Relaxed structures: TaWO5

Biaxial strain was applied to TaWO5 in the (100) plane. Positive strain is tensile. Indices refer to the conventional cell of the ordered crystal (Amm2). The atoms and the rest of the lattice relaxed, so that the only stress is the imposed one.

TaWO5 (Amm2), +1.5% biaxial strain in the (100) plane, relaxed in PBEsol (VASP):
{"group": "Amm2", "cell": {"a": 3.825, "b": 3.876, "c": 13.122}, "sites": [["O", "2a", 0, 0, 0.0027], ["O", "2a", 0, 0, 0.312], ["O", "2a", 0, 0, 0.6819], ["O", "2b", 0.5, 0, 0.1483], ["O", "2b", 0.5, 0, 0.8512], ["Ta", "2a", 0, 0, 0.8562], ["W", "2a", 0, 0, 0.1477]]}

TaWO5 (Amm2), +3% biaxial strain in the (100) plane, relaxed in PBEsol (VASP):
{"group": "Amm2", "cell": {"a": 3.82, "b": 3.934, "c": 13.316}, "sites": [["O", "2a", 0, 0, 0.0028], ["O", "2a", 0, 0, 0.3112], ["O", "2a", 0, 0, 0.6829], ["O", "2b", 0.5, 0, 0.1479], ["O", "2b", 0.5, 0, 0.8515], ["Ta", "2a", 0, 0, 0.8563], ["W", "2a", 0, 0, 0.1473]]}

TaWO5 (Amm2), +4.5% biaxial strain in the (100) plane, relaxed in PBEsol (VASP):
{"group": "Amm2", "cell": {"a": 3.788, "b": 3.991, "c": 13.51}, "sites": [["O", "2a", 0, 0, 0.0016], ["O", "2a", 0, 0, 0.3142], ["O", "2a", 0, 0, 0.6637], ["O", "2b", 0.5, 0, 0.1556], ["O", "2b", 0.5, 0, 0.8432], ["Ta", "2a", 0, 0, 0.8652], ["W", "2a", 0, 0, 0.1564]]}

TaWO5 (Amm2), +4.5% biaxial strain in the (100) plane, other dimensions held, relaxed in PBEsol (VASP):
{"group": "Amm2", "cell": {"a": 3.831, "b": 3.991, "c": 13.51}, "sites": [["O", "2a", 0, 0, 0.0014], ["O", "2a", 0, 0, 0.3133], ["O", "2a", 0, 0, 0.6635], ["O", "2b", 0.5, 0, 0.155], ["O", "2b", 0.5, 0, 0.8464], ["Ta", "2a", 0, 0, 0.8647], ["W", "2a", 0, 0, 0.1556]]}
